Relaxed structures: In3S4

The crystal structure of In3S4 was changed from Fd-3m to C2/m or P-43m. The composition was held, and the atoms and the lattice relaxed within each structure's symmetry.

In3S4 (Fd-3m), relaxed in r2SCAN (our DFT code):
{"group": "Fd-3m", "origin": 2, "cell": {"a": 11.05}, "sites": [["In", "8a", 0.125, 0.125, 0.125], ["In", "16d", 0, 0, 0.5], ["S", "32e", 0.0085, 0.0085, 0.7415]]}

In3S4 (Fd-3m), relaxed in LDA (VASP):
{"group": "Fd-3m", "origin": 2, "cell": {"a": 10.896}, "sites": [["In", "8a", 0.125, 0.125, 0.125], ["In", "16d", 0, 0, 0.5], ["S", "32e", 0.0084, 0.0084, 0.7416]]}

In3S4 (Fd-3m), relaxed in OFR2 (VASP):
{"group": "Fd-3m", "origin": 2, "cell": {"a": 11.001}, "sites": [["In", "8a", 0.125, 0.125, 0.125], ["In", "16d", 0, 0, 0.5], ["S", "32e", 0.0087, 0.0087, 0.7413]]}

In3S4 (Fd-3m), relaxed in HSE12s (our DFT code):
{"group": "Fd-3m", "origin": 2, "cell": {"a": 11.01}, "sites": [["In", "8a", 0.125, 0.125, 0.125], ["In", "16d", 0, 0, 0.5], ["S", "32e", 0.0088, 0.0088, 0.7412]]}

In3S4 (Fd-3m), relaxed in HSE06 (our DFT code):
{"group": "Fd-3m", "origin": 2, "cell": {"a": 11.046}, "sites": [["In", "8a", 0.125, 0.125, 0.125], ["In", "16d", 0, 0, 0.5], ["S", "32e", 0.009, 0.009, 0.741]]}

In3S4 (C2/m), relaxed in PBEsol (our DFT code):
{"group": "C2/m", "cell": {"a": 13.906, "b": 3.809, "c": 6.511, "beta": 112.97}, "sites": [["In", "2a", 0, 0, 0], ["In", "4i", 0.2267, 0.5, 0.7123], ["S", "4i", 0.1279, 0, 0.4564], ["S", "4i", 0.1408, 0.5, 0.0027]]}

In3S4 (C2/m), relaxed in OFR2 (VASP):
{"group": "C2/m", "cell": {"a": 13.935, "b": 3.81, "c": 6.516, "beta": 113.09}, "sites": [["In", "2a", 0, 0, 0], ["In", "4i", 0.2272, 0.5, 0.7128], ["S", "4i", 0.1278, 0, 0.4574], ["S", "4i", 0.1406, 0.5, 0.0016]]}

In3S4 (C2/m), relaxed in HSE12s (our DFT code):
{"group": "C2/m", "cell": {"a": 14.001, "b": 3.822, "c": 6.519, "beta": 112.79}, "sites": [["In", "2a", 0, 0, 0], ["In", "4i", 0.2261, 0.5, 0.7129], ["S", "4i", 0.131, 0, 0.4592], ["S", "4i", 0.1412, 0.5, 0.0025]]}

In3S4 (C2/m), relaxed in HSE06 (our DFT code):
{"group": "C2/m", "cell": {"a": 14.035, "b": 3.829, "c": 6.535, "beta": 112.72}, "sites": [["In", "2a", 0, 0, 0], ["In", "4i", 0.2265, 0.5, 0.7129], ["S", "4i", 0.131, 0, 0.4596], ["S", "4i", 0.1414, 0.5, 0.0027]]}

In3S4 (C2/m), relaxed in LDA (CP2K):
{"group": "C2/m", "cell": {"a": 13.709, "b": 3.788, "c": 6.466, "beta": 112.71}, "sites": [["In", "2a", 0, 0, 0], ["In", "4i", 0.2253, 0.5, 0.7104], ["S", "4i", 0.1261, 0, 0.4555], ["S", "4i", 0.1409, 0.5, 0.0045]]}

In3S4 (P-43m), unstable to distortion according to a learned potential, relaxed in PBEsol (our DFT code):
{"group": "P-43m", "cell": {"a": 5.737}, "sites": [["In", "3c", 0, 0.5, 0.5], ["S", "4e", 0.2371, 0.2371, 0.2371]]}

In3S4 (P-43m), unstable to distortion according to a learned potential, relaxed in LDA (VASP):
{"group": "P-43m", "cell": {"a": 5.658}, "sites": [["In", "3c", 0, 0.5, 0.5], ["S", "4e", 0.233, 0.233, 0.233]]}

In3S4 (P-43m), unstable to distortion according to a learned potential, relaxed in OFR2 (VASP):
{"group": "P-43m", "cell": {"a": 5.732}, "sites": [["In", "3c", 0, 0.5, 0.5], ["S", "4e", 0.2362, 0.2362, 0.2362]]}

In3S4 (P-43m), unstable to distortion according to a learned potential, relaxed in HSE12s (our DFT code):
{"group": "P-43m", "cell": {"a": 5.813}, "sites": [["In", "3c", 0, 0.5, 0.5], ["S", "4e", 0.2466, 0.2466, 0.2466]]}

In3S4 (P-43m), unstable to distortion according to a learned potential, relaxed in HSE06 (our DFT code):
{"group": "P-43m", "cell": {"a": 5.825}, "sites": [["In", "3c", 0, 0.5, 0.5], ["S", "4e", 0.246, 0.246, 0.246]]}
